Relaxed structures: Ge7C3

In Ge7C3, every Ge atom was replaced by Sn or Pb. Each began in the structure of Ge7C3, and the atoms and the lattice relaxed within its symmetry.

Ge7C3 (Imm2), relaxed in SG4 (VASP):
{"group": "Imm2", "cell": {"a": 3.483, "b": 3.535, "c": 25.322}, "sites": [["C", "2a", 0, 0, 0.1377], ["C", "2a", 0, 0, 0.5549], ["C", "2b", 0, 0.5, 0.4078], ["Ge", "2a", 0, 0, 0.3662], ["Ge", "2a", 0, 0, 0.7429], ["Ge", "2a", 0, 0, 0.9502], ["Ge", "2b", 0, 0.5, 0.0125], ["Ge", "2b", 0, 0.5, 0.1795], ["Ge", "2b", 0, 0.5, 0.5958], ["Ge", "2b", 0, 0.5, 0.8026]]}

Ge7C3 (Imm2), relaxed in r2SCAN+rVV10+SOC (our DFT code):
{"group": "Imm2", "cell": {"a": 3.51, "b": 3.538, "c": 25.269}, "sites": [["C", "2a", 0, 0, 0.1382], ["C", "2a", 0, 0, 0.5547], ["C", "2b", 0, 0.5, 0.4074], ["Ge", "2a", 0, 0, 0.365], ["Ge", "2a", 0, 0, 0.7431], ["Ge", "2a", 0, 0, 0.9503], ["Ge", "2b", 0, 0.5, 0.0117], ["Ge", "2b", 0, 0.5, 0.1809], ["Ge", "2b", 0, 0.5, 0.5961], ["Ge", "2b", 0, 0.5, 0.8027]]}

Ge7C3 (Imm2), relaxed in LDA (CP2K):
{"group": "Imm2", "cell": {"a": 3.461, "b": 3.49, "c": 24.948}, "sites": [["C", "2a", 0, 0, 0.1384], ["C", "2a", 0, 0, 0.5545], ["C", "2b", 0, 0.5, 0.4073], ["Ge", "2a", 0, 0, 0.3649], ["Ge", "2a", 0, 0, 0.7432], ["Ge", "2a", 0, 0, 0.9504], ["Ge", "2b", 0, 0.5, 0.0115], ["Ge", "2b", 0, 0.5, 0.1811], ["Ge", "2b", 0, 0.5, 0.5961], ["Ge", "2b", 0, 0.5, 0.8027]]}

Sn7C3 (Imm2), unstable to distortion according to a learned potential, relaxed in PBEsol (our DFT code):
{"group": "Imm2", "cell": {"a": 3.516, "b": 3.528, "c": 35.706}, "sites": [["C", "2a", 0, 0, 0.5801], ["C", "2b", 0, 0.5, 0.3745], ["C", "2b", 0, 0.5, 0.9461], ["Sn", "2a", 0, 0, 0.1874], ["Sn", "2a", 0, 0, 0.4091], ["Sn", "2a", 0, 0, 0.8374], ["Sn", "2a", 0, 0, 0.9811], ["Sn", "2b", 0, 0.5, 0.1184], ["Sn", "2b", 0, 0.5, 0.5457], ["Sn", "2b", 0, 0.5, 0.7702]]}

Sn7C3 (Imm2), unstable to distortion according to a learned potential, relaxed in SG4 (VASP):
{"group": "Imm2", "cell": {"a": 3.495, "b": 3.511, "c": 35.686}, "sites": [["C", "2a", 0, 0, 0.5803], ["C", "2b", 0, 0.5, 0.3743], ["C", "2b", 0, 0.5, 0.9461], ["Sn", "2a", 0, 0, 0.1879], ["Sn", "2a", 0, 0, 0.409], ["Sn", "2a", 0, 0, 0.8372], ["Sn", "2a", 0, 0, 0.981], ["Sn", "2b", 0, 0.5, 0.1186], ["Sn", "2b", 0, 0.5, 0.5459], ["Sn", "2b", 0, 0.5, 0.7697]]}

Sn7C3 (Imm2), unstable to distortion according to a learned potential, relaxed in HSE06 (our DFT code):
{"group": "Imm2", "cell": {"a": 3.529, "b": 3.544, "c": 35.876}, "sites": [["C", "2a", 0, 0, 0.5785], ["C", "2b", 0, 0.5, 0.3758], ["C", "2b", 0, 0.5, 0.9467], ["Sn", "2a", 0, 0, 0.1853], ["Sn", "2a", 0, 0, 0.4099], ["Sn", "2a", 0, 0, 0.8389], ["Sn", "2a", 0, 0, 0.9811], ["Sn", "2b", 0, 0.5, 0.1168], ["Sn", "2b", 0, 0.5, 0.5449], ["Sn", "2b", 0, 0.5, 0.7722]]}

Sn7C3 (Imm2), unstable to distortion according to a learned potential, relaxed in LDA (CP2K):
{"group": "Imm2", "cell": {"a": 3.472, "b": 3.483, "c": 35.202}, "sites": [["C", "2a", 0, 0, 0.5793], ["C", "2b", 0, 0.5, 0.3751], ["C", "2b", 0, 0.5, 0.9464], ["Sn", "2a", 0, 0, 0.1865], ["Sn", "2a", 0, 0, 0.4096], ["Sn", "2a", 0, 0, 0.8381], ["Sn", "2a", 0, 0, 0.981], ["Sn", "2b", 0, 0.5, 0.1176], ["Sn", "2b", 0, 0.5, 0.5452], ["Sn", "2b", 0, 0.5, 0.7711]]}

Pb7C3 (Imm2), unstable to distortion according to a learned potential, relaxed in PBEsol (our DFT code):
{"group": "Imm2", "cell": {"a": 3.655, "b": 3.681, "c": 37.908}, "sites": [["C", "2a", 0, 0, 0.4172], ["C", "2b", 0, 0.5, 0.128], ["C", "2b", 0, 0.5, 0.5558], ["Pb", "2a", 0, 0, 0.0199], ["Pb", "2a", 0, 0, 0.1641], ["Pb", "2a", 0, 0, 0.5923], ["Pb", "2a", 0, 0, 0.8064], ["Pb", "2b", 0, 0.5, 0.3799], ["Pb", "2b", 0, 0.5, 0.7337], ["Pb", "2b", 0, 0.5, 0.9526]]}

Pb7C3 (Imm2), unstable to distortion according to a learned potential, relaxed in SG4 (VASP):
{"group": "Imm2", "cell": {"a": 3.64, "b": 3.661, "c": 37.936}, "sites": [["C", "2a", 0, 0, 0.4171], ["C", "2b", 0, 0.5, 0.1279], ["C", "2b", 0, 0.5, 0.5558], ["Pb", "2a", 0, 0, 0.0199], ["Pb", "2a", 0, 0, 0.1641], ["Pb", "2a", 0, 0, 0.5923], ["Pb", "2a", 0, 0, 0.8067], ["Pb", "2b", 0, 0.5, 0.3798], ["Pb", "2b", 0, 0.5, 0.7337], ["Pb", "2b", 0, 0.5, 0.9526]]}

Pb7C3 (Imm2), unstable to distortion according to a learned potential, relaxed in r2SCAN+rVV10+SOC (our DFT code):
{"group": "Imm2", "cell": {"a": 3.64, "b": 3.692, "c": 38.094}, "sites": [["C", "2a", 0, 0, 0.4187], ["C", "2b", 0, 0.5, 0.127], ["C", "2b", 0, 0.5, 0.5552], ["Pb", "2a", 0, 0, 0.0194], ["Pb", "2a", 0, 0, 0.1632], ["Pb", "2a", 0, 0, 0.5915], ["Pb", "2a", 0, 0, 0.8062], ["Pb", "2b", 0, 0.5, 0.3811], ["Pb", "2b", 0, 0.5, 0.734], ["Pb", "2b", 0, 0.5, 0.9539]]}

Pb7C3 (Imm2), unstable to distortion according to a learned potential, relaxed in HSE06 (our DFT code):
{"group": "Imm2", "cell": {"a": 3.662, "b": 3.713, "c": 38.104}, "sites": [["C", "2a", 0, 0, 0.127], ["C", "2a", 0, 0, 0.5558], ["C", "2b", 0, 0.5, 0.4196], ["Pb", "2a", 0, 0, 0.382], ["Pb", "2a", 0, 0, 0.7327], ["Pb", "2a", 0, 0, 0.9541], ["Pb", "2b", 0, 0.5, 0.0202], ["Pb", "2b", 0, 0.5, 0.1627], ["Pb", "2b", 0, 0.5, 0.5918], ["Pb", "2b", 0, 0.5, 0.804]]}

Pb7C3 (Imm2), unstable to distortion according to a learned potential, relaxed in LDA (CP2K):
{"group": "Imm2", "cell": {"a": 3.604, "b": 3.606, "c": 36.501}, "sites": [["C", "2a", 0, 0, 0.4184], ["C", "2b", 0, 0.5, 0.1269], ["C", "2b", 0, 0.5, 0.5548], ["Pb", "2a", 0, 0, 0.0191], ["Pb", "2a", 0, 0, 0.1636], ["Pb", "2a", 0, 0, 0.5917], ["Pb", "2a", 0, 0, 0.8101], ["Pb", "2b", 0, 0.5, 0.3805], ["Pb", "2b", 0, 0.5, 0.7313], ["Pb", "2b", 0, 0.5, 0.9535]]}
